Relaxed structures: Sr3CaO4

In Sr3CaO4, every Ca atom was replaced by Ba or Pb. Each began in the structure of Sr3CaO4, and the atoms and the lattice relaxed within its symmetry.

Sr3PbO4 (Pm-3m), held on the lattice of Sr3CaO4, relaxed in HSE06:
{"group": "Pm-3m", "cell": {"a": 5.077}, "sites": [["O", "1b", 0.5, 0.5, 0.5], ["O", "3d", 0, 0, 0.5], ["Pb", "1a", 0, 0, 0], ["Sr", "3c", 0, 0.5, 0.5]]}

Sr3PbO4 (Pm-3m), held on the lattice of Sr3CaO4, relaxed in PBEsol:
{"group": "Pm-3m", "cell": {"a": 5.047}, "sites": [["O", "1b", 0.5, 0.5, 0.5], ["O", "3d", 0, 0, 0.5], ["Pb", "1a", 0, 0, 0], ["Sr", "3c", 0, 0.5, 0.5]]}

Sr3PbO4 (Pm-3m), held on the lattice of Sr3CaO4, relaxed in r2SCAN:
{"group": "Pm-3m", "cell": {"a": 5.082}, "sites": [["O", "1b", 0.5, 0.5, 0.5], ["O", "3d", 0, 0, 0.5], ["Pb", "1a", 0, 0, 0], ["Sr", "3c", 0, 0.5, 0.5]]}
